Computed properties of Sc2Ti2Ni7Pd5 (I-42m)

Sc2Ti2Ni7Pd5 was built from ScTiPd6 (P4/mmm) by replacing 58.3% of the Pd by Ni in an ordered pattern.

How was it computed?
The geometry is from r2SCAN (VASP, 450 eV cutoff) under symmetry constraints. Values from PBEsol (VASP) and the machine-learned potential MACE-MPA-0 follow a separate relaxation.

Computing times, on virtual CPUs of a shared Intel Xeon server
Method | k-points | One run
r2SCAN (VASP) | 6×6×6 | not given
r2SCAN (GPAW) | 6×6×6 | 47 min on 8 CPUs
PBEsol (VASP) | 6×6×6 | not given
MACE-MPA-0 | n/a | under 1 s on 1 CPU
One run is the wall time to compute the 16-atom cell from scratch, at fixed geometry with those k-points, plus any analysis of its bands, orbitals and charges, which differs between methods.

The properties listed below are for a state with no moment on Ni. The density of states is a broadened average over interpolated bands, and can be 20% or more from the value at the Fermi level itself.

What does the calculation predict?
Property | r2SCAN | PBEsol | MACE-MPA-0
Formation energy (eV/atom) | −0.528 | −0.562 | −0.527
Volume per atom (Å³) | 13.37 | 13.09 | 13.77
Bulk modulus (GPa) | n/a | n/a | 160
Density of states within 0.4 eV of E_F (states/eV per atom) | 0.73 | 0.75 | n/a

It has no band gap in r2SCAN, and the states at the Fermi level are mainly Ni d.

What is known of its stability?
At 0 K, MACE-MPA-0 finds no imaginary vibration in a supercell of 64 atoms. Its r2SCAN energy of mixing from ScTiPd6 and ScTiNi6 in the P4/mmm structure is +48 meV/atom.

Where are the atoms?
The crystal is tetragonal (I-42m). Its primitive cell in extended XYZ format, in Å:
16
Lattice="3.7588 -3.7588 0 3.7588 3.7588 0 -3.7588 0 7.569" pbc="T T T"
Sc 0 0 0
Sc 3.759 0 0
Ti 0 0 3.785
Ti 3.759 0 3.785
Ni 1.879 -1.879 7.545
Ni 1.879 -1.879 0.024
Ni 1.879 1.879 3.785
Ni 3.748 1.879 1.964
Ni 3.769 -1.879 1.964
Ni -1.879 -0.01 5.605
Ni 1.879 0.01 5.605
Pd 1.879 -1.879 3.785
Pd -0.043 -1.879 5.659
Pd 0.043 1.879 5.659
Pd 5.638 -0.043 1.91
Pd 1.879 0.043 1.91